Relaxed structures: YWN3

In YWN3, a fraction x of the Y atoms was replaced by La. Every composition used one cell of 10 atoms with 2 of these sites, and the atoms and the lattice relaxed.

YWN3 (Cmcm), relaxed in LDA (Quantum ESPRESSO):
{"group": "Cmcm", "cell": {"a": 3.418, "b": 12.882, "c": 5.931}, "sites": [["N", "4c", 0, 0.0001, 0.25], ["N", "8f", 0, 0.3407, 0.5164], ["W", "4c", 0, 0.4324, 0.75], ["Y", "4c", 0, 0.1866, 0.75]]}

YWN3 (Cmcm), relaxed in optB88-vdW (CP2K):
{"group": "Cmcm", "cell": {"a": 3.447, "b": 13.163, "c": 6.03}, "sites": [["N", "4c", 0, 0.0029, 0.25], ["N", "8f", 0, 0.3404, 0.5178], ["W", "4c", 0, 0.4298, 0.75], ["Y", "4c", 0, 0.1851, 0.75]]}

LaYW2N6 (Amm2), relaxed in PBEsol (our DFT code):
{"group": "Amm2", "cell": {"a": 6.113, "b": 3.479, "c": 13.306}, "sites": [["La", "2b", 0.5, 0, 0.1821], ["N", "2a", 0, 0, 0.0045], ["N", "2b", 0.5, 0, 0.9917], ["N", "4c", 0.2209, 0, 0.6611], ["N", "4c", 0.2666, 0, 0.3425], ["W", "2a", 0, 0, 0.57], ["W", "2b", 0.5, 0, 0.4284], ["Y", "2a", 0, 0, 0.816]]}

LaYW2N6 (Amm2), relaxed in LDA (Quantum ESPRESSO):
{"group": "Amm2", "cell": {"a": 6.066, "b": 3.467, "c": 13.178}, "sites": [["La", "2a", 0, 0, 0.8173], ["N", "2a", 0, 0, 0.0071], ["N", "2b", 0.5, 0, 0.997], ["N", "4c", 0.2345, 0, 0.6571], ["N", "4c", 0.2787, 0, 0.3392], ["W", "2a", 0, 0, 0.5703], ["W", "2b", 0.5, 0, 0.4315], ["Y", "2b", 0.5, 0, 0.1844]]}

LaYW2N6 (Amm2), relaxed in optB88-vdW (CP2K):
{"group": "Amm2", "cell": {"a": 6.181, "b": 3.503, "c": 13.465}, "sites": [["La", "2b", 0.5, 0, 0.1819], ["N", "2a", 0, 0, 0.0055], ["N", "2b", 0.5, 0, 0.9901], ["N", "4c", 0.2194, 0, 0.6607], ["N", "4c", 0.2667, 0, 0.343], ["W", "2a", 0, 0, 0.5706], ["W", "2b", 0.5, 0, 0.4275], ["Y", "2a", 0, 0, 0.8168]]}

LaWN3 (Cmcm), relaxed in PBEsol (our DFT code):
{"group": "Cmcm", "cell": {"a": 3.526, "b": 13.579, "c": 6.243}, "sites": [["La", "4c", 0, 0.1801, 0.75], ["N", "4c", 0, 0.0112, 0.25], ["N", "8f", 0, 0.3403, 0.5284], ["W", "4c", 0, 0.427, 0.75]]}

LaWN3 (Cmcm), relaxed in LDA (Quantum ESPRESSO):
{"group": "Cmcm", "cell": {"a": 3.514, "b": 13.456, "c": 6.199}, "sites": [["La", "4c", 0, 0.1805, 0.75], ["N", "4c", 0, 0.0099, 0.25], ["N", "8f", 0, 0.3407, 0.5277], ["W", "4c", 0, 0.4284, 0.75]]}

LaWN3 (Cmcm), relaxed in optB88-vdW (CP2K):
{"group": "Cmcm", "cell": {"a": 3.553, "b": 13.749, "c": 6.329}, "sites": [["La", "4c", 0, 0.18, 0.75], ["N", "4c", 0, 0.0118, 0.25], ["N", "8f", 0, 0.3415, 0.5294], ["W", "4c", 0, 0.4269, 0.75]]}
